Relaxed structures: In3NAsSb

In In3NAsSb, one In atom in 15 (site 1 of 3) was replaced by Al or Cd. All runs used one cell of 30 atoms, in which the atoms and the lattice relaxed.

In3NAsSb (Imm2), relaxed in r2SCAN:
{"group": "Imm2", "cell": {"a": 4.161, "b": 4.182, "c": 17.47}, "sites": [["As", "2b", 0, 0.5, 0.3175], ["In", "2a", 0, 0, 0.2276], ["In", "2a", 0, 0, 0.6151], ["In", "2a", 0, 0, 0.9077], ["N", "2b", 0, 0.5, 0.6719], ["Sb", "2b", 0, 0.5, 0.0103]]}

In3NAsSb (started in Imm2), relaxed in PBEsol (doubtful: it relaxed to a cell whose proportions differ from the given one's by over 8%):
{"group": "C2", "cell": {"a": 5.794, "b": 17.93, "c": 3.995, "beta": 133.58}, "sites": [["As", "2a", 0, 0.6839, 0], ["In", "2b", 0, 0.2709, 0.5], ["In", "2b", 0, 0.592, 0.5], ["In", "2b", 0, 0.881, 0.5], ["N", "2a", 0, 0.3294, 0], ["Sb", "2a", 0, 0.9928, 0]]}

In3NAsSb (Imm2), relaxed in HSE06:
{"group": "Imm2", "cell": {"a": 4.156, "b": 4.172, "c": 17.429}, "sites": [["As", "2a", 0, 0, 0.6823], ["In", "2b", 0, 0.5, 0.092], ["In", "2b", 0, 0.5, 0.3853], ["In", "2b", 0, 0.5, 0.7725], ["N", "2a", 0, 0, 0.3284], ["Sb", "2a", 0, 0, 0.9895]]}

In3NAsSb (Imm2), relaxed in HSEsol:
{"group": "Imm2", "cell": {"a": 4.121, "b": 4.135, "c": 17.223}, "sites": [["As", "2a", 0, 0, 0.3175], ["In", "2b", 0, 0.5, 0.2272], ["In", "2b", 0, 0.5, 0.6151], ["In", "2b", 0, 0.5, 0.9079], ["N", "2a", 0, 0, 0.6717], ["Sb", "2a", 0, 0, 0.0106]]}

Al substituting for In (site 1 of 3) in In3NAsSb (Imm2), 1 in 15, relaxed in r2SCAN:
30
Lattice="8.3217 -4.1313 0 -4.1621 -8.2654 0 6.2419 2.067 -8.6822" pbc="T T T"
In 6.241 -8.264 -7.064
In 10.455 -8.23 -7.133
In 10.378 -4.2 -7.058
In 6.266 -4.063 -7.058
In 6.188 -0.032 -7.133
As 4.107 -8.286 -5.582
As 8.374 -8.242 -5.582
As 4.179 -4.163 -5.496
As 4.143 0.032 -5.496
As 8.322 -4.131 -5.448
In 4.141 -6.268 -3.928
In 8.323 -6.249 -3.905
In 0.018 -6.129 -3.928
In 4.161 -2.066 -3.94
In 8.321 -2.014 -3.905
N 2.08 -6.198 -2.955
N 6.229 -2.102 -2.965
N 2.093 -2.029 -2.965
N 6.248 -10.051 -2.919
N 6.233 -6.477 -2.919
Al 6.241 -8.264 -2.141
In 6.207 -4.195 -1.991
In 2.115 0.064 -1.991
In 2.114 -8.282 -1.945
In 2.045 -4.115 -1.945
Sb 4.34 -8.252 -0.292
Sb -0.18 -4.145 -0.292
Sb 0.028 -8.233 -0.158
Sb 4.132 -4.164 -0.158
Sb 8.322 -4.131 -0.235

Al substituting for In (site 1 of 3) in In3NAsSb (Imm2), 1 in 15, relaxed in PBEsol (doubtful: it relaxed to a cell whose proportions differ from the given one's by over 8%):
30
Lattice="8.316 -4.0312 0 -4.1611 -8.0688 0 6.2385 2.0188 -8.7888" pbc="T T T"
In 10.443 -8.032 -7.197
In 6.189 -0.031 -7.197
In 6.235 -8.066 -7.123
In 10.373 -4.103 -7.116
In 6.259 -3.959 -7.116
As 4.106 -8.092 -5.66
As 8.365 -8.039 -5.66
As 4.169 -4.06 -5.585
As 4.147 0.029 -5.585
As 8.316 -4.031 -5.535
In 4.123 -6.116 -3.961
In 0.032 -5.984 -3.961
In 4.158 -2.016 -3.965
In 8.337 -6.094 -3.931
In 8.295 -1.969 -3.931
N 6.243 -9.838 -2.963
N 6.228 -6.293 -2.963
N 2.077 -6.05 -2.986
N 6.217 -2.068 -2.996
N 2.099 -1.964 -2.996
Al 6.235 -8.066 -2.185
In 2.106 -8.095 -1.961
In 6.202 -4.139 -2.03
In 2.049 -4.005 -1.961
In 2.114 0.108 -2.03
Sb 4.341 -8.051 -0.324
Sb -0.186 -4.049 -0.324
Sb 8.316 -4.031 -0.264
Sb 0.014 -8.033 -0.178
Sb 4.141 -4.067 -0.178

Al substituting for In (site 1 of 3) in In3NAsSb (Imm2), 1 in 15, relaxed in HSE06:
30
Lattice="8.3078 -4.1311 0 -4.1547 -8.2639 0 6.2313 2.0664 -8.6549" pbc="T T T"
In 10.438 -8.227 -7.113
In 6.177 -0.035 -7.113
In 6.23 -8.263 -7.047
In 10.362 -4.2 -7.044
In 6.254 -4.062 -7.044
As 4.102 -8.283 -5.562
As 8.359 -8.243 -5.562
As 4.173 -4.162 -5.479
As 4.134 0.031 -5.479
As 8.308 -4.131 -5.434
In 4.135 -6.265 -3.914
In 8.305 -6.247 -3.895
In 0.018 -6.13 -3.914
In 4.154 -2.066 -3.928
In 8.311 -2.015 -3.895
N 6.221 -2.098 -2.954
N 2.087 -2.033 -2.954
N 6.238 -10.059 -2.909
N 6.223 -6.467 -2.909
N 2.077 -6.197 -2.944
Al 6.23 -8.263 -2.141
In 6.199 -4.176 -1.976
In 2.109 0.045 -1.976
In 2.113 -8.277 -1.935
In 2.041 -4.118 -1.935
Sb 4.335 -8.252 -0.292
Sb -0.182 -4.143 -0.292
Sb 0.03 -8.232 -0.158
Sb 4.123 -4.163 -0.158
Sb 8.308 -4.131 -0.227

Al substituting for In (site 1 of 3) in In3NAsSb (Imm2), 1 in 15, relaxed in HSEsol:
30
Lattice="8.235 -4.0888 0 -4.1187 -8.1802 0 6.1768 2.0457 -8.5551" pbc="T T T"
In 6.176 -8.179 -6.962
In 10.343 -8.147 -7.031
In 10.27 -4.155 -6.964
In 6.2 -4.023 -6.964
In 6.127 -0.031 -7.031
As 4.066 -8.201 -5.492
As 8.285 -8.157 -5.492
As 4.135 -4.118 -5.418
As 8.235 -4.089 -5.372
As 4.1 0.029 -5.418
In 4.092 -6.197 -3.866
In 0.024 -6.072 -3.866
In 4.117 -2.044 -3.875
In 8.242 -6.178 -3.843
In 8.228 -2 -3.843
N 6.184 -9.973 -2.878
N 6.167 -6.385 -2.878
N 2.058 -6.135 -2.906
N 6.164 -2.087 -2.917
N 2.071 -2.002 -2.917
Al 6.176 -8.179 -2.119
In 6.144 -4.165 -1.966
In 2.091 0.076 -1.966
In 2.091 -8.2 -1.914
In 2.025 -4.069 -1.914
Sb 4.293 -8.169 -0.29
Sb -0.177 -4.1 -0.29
Sb 0.024 -8.152 -0.158
Sb 4.092 -4.117 -0.158
Sb 8.235 -4.089 -0.233

Cd substituting for In (site 1 of 3) in In3NAsSb (Imm2), 1 in 15, relaxed in r2SCAN:
30
Lattice="7.8978 -4.2085 0 -3.9496 -8.4176 0 5.9237 2.1046 -9.0831" pbc="T T T"
In 5.923 -8.417 -7.394
In 9.847 -8.408 -7.379
In 5.88 -4.232 -7.445
In 9.915 -4.185 -7.445
In 5.949 -0.009 -7.379
As 7.898 -4.208 -5.848
As 3.968 -8.424 -5.676
As 7.878 -8.411 -5.676
As 3.939 -4.185 -5.73
As 3.959 -0.023 -5.73
In 0.024 -6.38 -4.17
In 3.924 -6.246 -4.17
In 7.885 -6.214 -4.185
In 7.911 -2.203 -4.185
In 3.949 -2.104 -4.118
N 5.938 -10.665 -3.143
N 1.974 -6.313 -3.054
N 5.908 -6.17 -3.143
N 1.94 -2.066 -3.061
N 5.958 -2.142 -3.061
Cd 5.923 -8.417 -2.657
In 2.197 -8.439 -2.157
In 1.751 -4.187 -2.157
In 5.841 -4.207 -2.019
In 2.056 -0.001 -2.019
Sb 0.263 -8.442 -0.132
Sb 4.422 -8.423 -0.09
Sb -0.474 -4.204 -0.09
Sb 3.686 -4.184 -0.132
Sb 7.898 -4.208 -0.093

Cd substituting for In (site 1 of 3) in In3NAsSb (Imm2), 1 in 15, relaxed in PBEsol (doubtful: it relaxed to a cell whose proportions differ from the given one's by over 8%):
30
Lattice="7.8396 -4.1894 0 -3.9209 -8.3801 0 5.8802 2.0954 -9.0526" pbc="T T T"
In 5.879 -8.379 -7.356
In 9.756 -8.358 -7.36
In 5.835 -4.205 -7.44
In 9.844 -4.174 -7.44
In 5.923 -0.021 -7.36
As 7.84 -4.189 -5.839
As 3.907 -4.158 -5.722
As 3.932 -0.031 -5.722
As 3.94 -8.391 -5.634
As 7.818 -8.368 -5.634
In 0.024 -6.362 -4.159
In 3.895 -6.208 -4.159
In 7.823 -6.172 -4.163
In 7.856 -2.207 -4.163
In 3.92 -2.095 -4.102
N 5.899 -10.615 -3.119
N 5.859 -6.144 -3.119
N 1.959 -6.285 -3.042
N 1.926 -2.052 -3.044
N 5.914 -2.137 -3.044
Cd 5.879 -8.379 -2.654
In 2.19 -8.402 -2.162
In 1.729 -4.168 -2.162
In 5.789 -4.186 -2.003
In 2.05 -0.003 -2.003
Sb 0.28 -8.413 -0.123
Sb 4.38 -8.39 -0.113
Sb -0.461 -4.179 -0.113
Sb 3.639 -4.156 -0.123
Sb 7.84 -4.189 -0.081

Cd substituting for In (site 1 of 3) in In3NAsSb (Imm2), 1 in 15, relaxed in HSE06:
30
Lattice="7.8797 -4.2008 0 -3.9394 -8.4002 0 5.9095 2.0997 -9.0859" pbc="T T T"
In 5.91 -8.401 -7.406
In 9.827 -8.402 -7.381
In 5.867 -4.233 -7.446
In 9.892 -4.169 -7.446
In 5.932 0 -7.381
As 7.88 -4.201 -5.849
As 3.962 -8.407 -5.685
As 7.858 -8.395 -5.685
As 3.93 -4.182 -5.732
As 3.949 -0.019 -5.732
In 0.022 -6.365 -4.17
In 3.918 -6.236 -4.17
In 7.867 -6.203 -4.188
In 7.892 -2.198 -4.188
In 3.94 -2.1 -4.123
N 5.923 -10.644 -3.145
N 1.97 -6.301 -3.055
N 5.897 -6.158 -3.145
N 1.935 -2.061 -3.064
N 5.944 -2.14 -3.064
Cd 5.91 -8.401 -2.642
In 2.192 -8.425 -2.162
In 1.749 -4.176 -2.162
In 5.827 -4.202 -2.021
In 2.053 0.001 -2.021
Sb 0.267 -8.424 -0.137
Sb 4.424 -8.406 -0.07
Sb -0.484 -4.195 -0.07
Sb 3.674 -4.177 -0.137
Sb 7.88 -4.201 -0.099

Cd substituting for In (site 1 of 3) in In3NAsSb (Imm2), 1 in 15, relaxed in HSEsol:
30
Lattice="7.7984 -4.1597 0 -3.9004 -8.321 0 5.8494 2.0807 -8.9848" pbc="T T T"
In 5.806 -4.19 -7.373
In 9.791 -4.13 -7.373
In 5.848 -8.32 -7.321
In 9.72 -8.315 -7.301
In 5.877 -0.004 -7.301
As 7.798 -4.16 -5.788
As 3.89 -4.136 -5.67
As 3.908 -0.024 -5.67
As 3.92 -8.327 -5.611
As 7.776 -8.313 -5.611
In 0.023 -6.309 -4.122
In 3.875 -6.172 -4.122
In 7.784 -6.138 -4.137
In 7.813 -2.181 -4.137
In 3.899 -2.08 -4.07
N 5.863 -10.542 -3.102
N 5.833 -6.099 -3.102
N 1.949 -6.24 -3.016
N 5.883 -2.119 -3.024
N 1.915 -2.04 -3.024
Cd 5.848 -8.32 -2.625
In 2.179 -8.344 -2.143
In 1.719 -4.137 -2.143
In 5.761 -4.158 -1.993
In 2.037 -0.001 -1.993
Sb 0.275 -8.348 -0.136
Sb 4.372 -8.327 -0.085
Sb -0.474 -4.154 -0.085
Sb 7.798 -4.16 -0.096
Sb 3.623 -4.132 -0.136
